Relaxed structures: AgTaO3

Hydrostatic pressure was applied to AgTaO3. The atoms and the lattice relaxed at each pressure.

AgTaO3 (C2/m), unstable to distortion according to a learned potential, relaxed in r2SCAN (VASP):
{"group": "C2/m", "cell": {"a": 10.353, "b": 3.794, "c": 6.901, "beta": 101.06}, "sites": [["Ag", "4i", 0.1199, 0, 0.422], ["O", "4i", 0.0631, 0.5, 0.1786], ["O", "4i", 0.1549, 0.5, 0.6345], ["O", "4i", 0.1711, 0, 0.9473], ["Ta", "4i", 0.1219, 0.5, 0.8858]]}

AgTaO3 (C2/m), unstable to distortion according to a learned potential, relaxed in PBEsol (VASP):
{"group": "C2/m", "cell": {"a": 10.307, "b": 3.777, "c": 6.803, "beta": 100.98}, "sites": [["Ag", "4i", 0.1184, 0, 0.4222], ["O", "4i", 0.0646, 0.5, 0.1804], ["O", "4i", 0.1561, 0.5, 0.6288], ["O", "4i", 0.1719, 0, 0.9469], ["Ta", "4i", 0.1217, 0.5, 0.8845]]}

AgTaO3 (C2/m), at 1.5 GPa, relaxed in r2SCAN (VASP):
{"group": "C2/m", "cell": {"a": 10.278, "b": 3.792, "c": 6.863, "beta": 101.49}, "sites": [["Ag", "4i", 0.1195, 0, 0.4214], ["O", "4i", 0.0652, 0.5, 0.1796], ["O", "4i", 0.1541, 0.5, 0.6323], ["O", "4i", 0.1706, 0, 0.9468], ["Ta", "4i", 0.1214, 0.5, 0.8849]]}

AgTaO3 (C2/m), at 1.5 GPa, relaxed in PBEsol (VASP):
{"group": "C2/m", "cell": {"a": 10.237, "b": 3.774, "c": 6.767, "beta": 101.4}, "sites": [["Ag", "4i", 0.1178, 0, 0.4209], ["O", "4i", 0.0666, 0.5, 0.1813], ["O", "4i", 0.1555, 0.5, 0.6266], ["O", "4i", 0.1714, 0, 0.9465], ["Ta", "4i", 0.1212, 0.5, 0.8834]]}

AgTaO3 (C2/m), at 3 GPa, relaxed in r2SCAN (VASP):
{"group": "C2/m", "cell": {"a": 10.209, "b": 3.79, "c": 6.829, "beta": 101.93}, "sites": [["Ag", "4i", 0.1193, 0, 0.421], ["O", "4i", 0.0673, 0.5, 0.1806], ["O", "4i", 0.1533, 0.5, 0.6305], ["O", "4i", 0.1699, 0, 0.9463], ["Ta", "4i", 0.1209, 0.5, 0.8839]]}

AgTaO3 (C2/m), at 3 GPa, relaxed in PBEsol (VASP):
{"group": "C2/m", "cell": {"a": 10.165, "b": 3.771, "c": 6.737, "beta": 101.85}, "sites": [["Ag", "4i", 0.1174, 0, 0.42], ["O", "4i", 0.0688, 0.5, 0.1822], ["O", "4i", 0.1548, 0.5, 0.6247], ["O", "4i", 0.1707, 0, 0.9461], ["Ta", "4i", 0.1206, 0.5, 0.8822]]}

AgTaO3 (C2/m), at 6 GPa, relaxed in r2SCAN (VASP):
{"group": "C2/m", "cell": {"a": 10.072, "b": 3.787, "c": 6.775, "beta": 102.82}, "sites": [["Ag", "4i", 0.1189, 0, 0.4205], ["O", "4i", 0.0714, 0.5, 0.1823], ["O", "4i", 0.1518, 0.5, 0.6273], ["O", "4i", 0.1685, 0, 0.9455], ["Ta", "4i", 0.1198, 0.5, 0.8822]]}

AgTaO3 (C2/m), at 6 GPa, relaxed in PBEsol (VASP):
{"group": "C2/m", "cell": {"a": 10.029, "b": 3.765, "c": 6.689, "beta": 102.74}, "sites": [["Ag", "4i", 0.1167, 0, 0.4187], ["O", "4i", 0.073, 0.5, 0.1837], ["O", "4i", 0.1537, 0.5, 0.6217], ["O", "4i", 0.1693, 0, 0.9455], ["Ta", "4i", 0.1194, 0.5, 0.8802]]}
